Monoclinic K4MoCO6 from first principles

This crystal was derived from K4TiCO6 (C2; itself made from Li2CO3 by substitution) by replacing Ti by Mo.

Method
The DFT code relaxed the cell in PBEsol, with the DFT code's soft PAW datasets, plane waves to 420 eV, Gaussian smearing of 0.02 eV. That geometry also served for the hybrid B3LYP. A copy was also relaxed with r2SCAN.

Computing times, on virtual CPUs of a shared Intel Xeon (Granite Rapids) server
Method | k-points | One run
PBEsol | 5×5×5 | 89 s on 4 CPUs
r2SCAN | 5×5×5 | 97 s on 4 CPUs
B3LYP | 3×3×3 | 8.5 min on 1 CPU
One run is the wall time to compute the 12-atom cell from scratch, at fixed geometry with those k-points, plus any analysis of its bands, orbitals and charges, which differs between methods.

The formation energy's elemental references include diamond-cubic C. Bulk K4MoCO6 was computed with parallel spins. At its relaxed geometry under PBEsol, the lower of two antiparallel starts ends within 15 meV per magnetic atom, so the true order is left open.

Structure
The crystal is monoclinic (C2). Its primitive cell in extended XYZ format, in Å:
12
Lattice="6.0775 -2.9872 -0.0217 6.0775 2.9872 -0.0217 -3.6639 0 5.5171" pbc="T T T"
C 4.246 2.731 2.737
O 6.078 -0.995 -0.022
O 4.246 1.436 2.737
O 1.397 -0.799 0.866
O 7.094 -0.799 4.608
O 3.598 -2.563 3.641
O 4.894 -2.563 1.833
K 6.552 0.142 2.236
K 1.94 0.142 3.237
K 3.808 0.078 0.481
K 4.683 0.078 4.993
Mo 6.078 -2.864 -0.022

Properties
Property | PBEsol | B3LYP | r2SCAN
Band gap (eV) | 0.13 | 2.10 | 0.83
Formation energy (eV/atom) | −1.639 | n/a | −1.774
Spin moment per atom (μB) | 0.17 | 0.17 | 0.17
Volume per atom (Å³) | 16.65 | n/a | 16.89
Harmonic-mean electron mass (m_e) | n/a | n/a | 0.631

The PBEsol gap is so narrow that the bands may be crossed or inverted. The machine-learned potential CHGNet 0.3.0 has no result, as it relaxes the crystal to another structure.